Relaxed structures: Mg2ScZn

In Mg2ScZn, one Zn atom in 8 was replaced by Al or Cd. All runs used one cell of 32 atoms, in which the atoms and the lattice relaxed.

Mg2ScZn (P4mm), relaxed in r2SCAN (our DFT code):
{"group": "P4mm", "cell": {"a": 3.179, "c": 8.069}, "sites": [["Mg", "1a", 0, 0, 0.5658], ["Mg", "1b", 0.5, 0.5, 0.2885], ["Sc", "1a", 0, 0, 0.9972], ["Zn", "1b", 0.5, 0.5, 0.7788]]}

Mg2ScZn (P4mm), relaxed in PBEsol (our DFT code):
{"group": "P4mm", "cell": {"a": 3.162, "c": 8.03}, "sites": [["Mg", "1a", 0, 0, 0.5662], ["Mg", "1b", 0.5, 0.5, 0.2861], ["Sc", "1a", 0, 0, 0.9972], ["Zn", "1b", 0.5, 0.5, 0.781]]}

Mg2ScZn (P4mm), relaxed in BEEF-vdW (VASP):
{"group": "P4mm", "cell": {"a": 3.211, "c": 8.074}, "sites": [["Mg", "1a", 0, 0, 0.5613], ["Mg", "1b", 0.5, 0.5, 0.2876], ["Sc", "1a", 0, 0, 0.0013], ["Zn", "1b", 0.5, 0.5, 0.7802]]}

Mg2ScZn (P4mm), relaxed in HSE06 (our DFT code):
{"group": "P4mm", "cell": {"a": 3.184, "c": 8.168}, "sites": [["Mg", "1a", 0, 0, 0.5631], ["Mg", "1b", 0.5, 0.5, 0.2875], ["Sc", "1a", 0, 0, 0], ["Zn", "1b", 0.5, 0.5, 0.7798]]}

Al substituting for Zn in Mg2ScZn (P4mm), 1 in 8, relaxed in r2SCAN (our DFT code):
{"group": "I4mm", "cell": {"a": 8.948, "c": 16.358}, "sites": [["Al", "2a", 0, 0, 0.863], ["Mg", "2a", 0, 0, 0.1057], ["Mg", "2a", 0, 0, 0.6047], ["Mg", "4b", 0, 0.5, 0.1067], ["Mg", "8c", 0.2497, 0.2497, 0.606], ["Mg", "8d", 0, 0.2495, 0.4657], ["Mg", "8d", 0, 0.255, 0.97], ["Sc", "8d", 0, 0.2495, 0.2515], ["Sc", "8d", 0, 0.251, 0.75], ["Zn", "2a", 0, 0, 0.3598], ["Zn", "4b", 0, 0.5, 0.3595], ["Zn", "8c", 0.2462, 0.2462, 0.8599]]}

Al substituting for Zn in Mg2ScZn (P4mm), 1 in 8, relaxed in PBEsol (our DFT code):
{"group": "I4mm", "cell": {"a": 8.904, "c": 16.264}, "sites": [["Al", "2a", 0, 0, 0.8619], ["Mg", "2a", 0, 0, 0.1069], ["Mg", "2a", 0, 0, 0.606], ["Mg", "4b", 0, 0.5, 0.1078], ["Mg", "8c", 0.2497, 0.2497, 0.6072], ["Mg", "8d", 0, 0.2494, 0.4656], ["Mg", "8d", 0, 0.2551, 0.9701], ["Sc", "8d", 0, 0.2496, 0.2514], ["Sc", "8d", 0, 0.251, 0.7498], ["Zn", "2a", 0, 0, 0.3587], ["Zn", "4b", 0, 0.5, 0.3586], ["Zn", "8c", 0.2464, 0.2464, 0.8589]]}

Al substituting for Zn in Mg2ScZn (P4mm), 1 in 8, relaxed in BEEF-vdW (VASP):
{"group": "I4mm", "cell": {"a": 9.037, "c": 16.342}, "sites": [["Al", "2a", 0, 0, 0.8621], ["Mg", "2a", 0, 0, 0.106], ["Mg", "2a", 0, 0, 0.6052], ["Mg", "4b", 0, 0.5, 0.107], ["Mg", "8c", 0.2498, 0.2498, 0.6063], ["Mg", "8d", 0, 0.2499, 0.4686], ["Mg", "8d", 0, 0.2536, 0.9715], ["Sc", "8d", 0, 0.2497, 0.2492], ["Sc", "8d", 0, 0.2501, 0.7483], ["Zn", "2a", 0, 0, 0.3594], ["Zn", "4b", 0, 0.5, 0.3591], ["Zn", "8c", 0.2474, 0.2474, 0.8595]]}

Al substituting for Zn in Mg2ScZn (P4mm), 1 in 8, relaxed in HSE06 (our DFT code):
{"group": "I4mm", "cell": {"a": 8.953, "c": 16.588}, "sites": [["Al", "2a", 0, 0, 0.8617], ["Mg", "2a", 0, 0, 0.1068], ["Mg", "2a", 0, 0, 0.605], ["Mg", "4b", 0, 0.5, 0.1072], ["Mg", "8c", 0.25, 0.25, 0.1066], ["Mg", "8d", 0, 0.2499, 0.4674], ["Mg", "8d", 0, 0.2537, 0.9711], ["Sc", "8d", 0, 0.2497, 0.2502], ["Sc", "8d", 0, 0.2507, 0.7487], ["Zn", "2a", 0, 0, 0.3595], ["Zn", "4b", 0, 0.5, 0.3591], ["Zn", "8c", 0.247, 0.247, 0.8593]]}

Cd substituting for Zn in Mg2ScZn (P4mm), 1 in 8, relaxed in r2SCAN (our DFT code):
{"group": "I4mm", "cell": {"a": 9.036, "c": 16.161}, "sites": [["Cd", "2a", 0, 0, 0.866], ["Mg", "2a", 0, 0, 0.1046], ["Mg", "2a", 0, 0, 0.6063], ["Mg", "4b", 0, 0.5, 0.1061], ["Mg", "8c", 0.2495, 0.2495, 0.6057], ["Mg", "8d", 0, 0.2488, 0.4666], ["Mg", "8d", 0, 0.2575, 0.9698], ["Sc", "8d", 0, 0.2492, 0.2511], ["Sc", "8d", 0, 0.254, 0.7491], ["Zn", "2a", 0, 0, 0.36], ["Zn", "4b", 0, 0.5, 0.3598], ["Zn", "8c", 0.2494, 0.2494, 0.8601]]}

Cd substituting for Zn in Mg2ScZn (P4mm), 1 in 8, relaxed in PBEsol (our DFT code):
{"group": "I4mm", "cell": {"a": 8.981, "c": 16.097}, "sites": [["Cd", "2a", 0, 0, 0.865], ["Mg", "2a", 0, 0, 0.106], ["Mg", "2a", 0, 0, 0.6075], ["Mg", "4b", 0, 0.5, 0.1072], ["Mg", "8c", 0.2495, 0.2495, 0.607], ["Mg", "8d", 0, 0.2488, 0.4663], ["Mg", "8d", 0, 0.2574, 0.9697], ["Sc", "8d", 0, 0.2492, 0.2512], ["Sc", "8d", 0, 0.2539, 0.7491], ["Zn", "2a", 0, 0, 0.3589], ["Zn", "4b", 0, 0.5, 0.3588], ["Zn", "8c", 0.2493, 0.2493, 0.8589]]}

Cd substituting for Zn in Mg2ScZn (P4mm), 1 in 8, relaxed in BEEF-vdW (VASP):
{"group": "I4mm", "cell": {"a": 9.125, "c": 16.183}, "sites": [["Cd", "2a", 0, 0, 0.8656], ["Mg", "2a", 0, 0, 0.1049], ["Mg", "2a", 0, 0, 0.6069], ["Mg", "4b", 0, 0.5, 0.1066], ["Mg", "8c", 0.2496, 0.2496, 0.6062], ["Mg", "8d", 0, 0.249, 0.4691], ["Mg", "8d", 0, 0.2576, 0.972], ["Sc", "8d", 0, 0.249, 0.2491], ["Sc", "8d", 0, 0.2539, 0.7469], ["Zn", "2a", 0, 0, 0.3595], ["Zn", "4b", 0, 0.5, 0.3591], ["Zn", "8c", 0.2497, 0.2497, 0.8593]]}

Cd substituting for Zn in Mg2ScZn (P4mm), 1 in 8, relaxed in HSE06 (our DFT code):
{"group": "I4mm", "cell": {"a": 9.049, "c": 16.358}, "sites": [["Cd", "2a", 0, 0, 0.8656], ["Mg", "2a", 0, 0, 0.1053], ["Mg", "2a", 0, 0, 0.6068], ["Mg", "4b", 0, 0.5, 0.1064], ["Mg", "8c", 0.2493, 0.2493, 0.6062], ["Mg", "8d", 0, 0.2488, 0.468], ["Mg", "8d", 0, 0.2569, 0.9712], ["Sc", "8d", 0, 0.2496, 0.2496], ["Sc", "8d", 0, 0.2534, 0.7479], ["Zn", "2a", 0, 0, 0.3594], ["Zn", "4b", 0, 0.5, 0.3593], ["Zn", "8c", 0.2497, 0.2497, 0.8595]]}
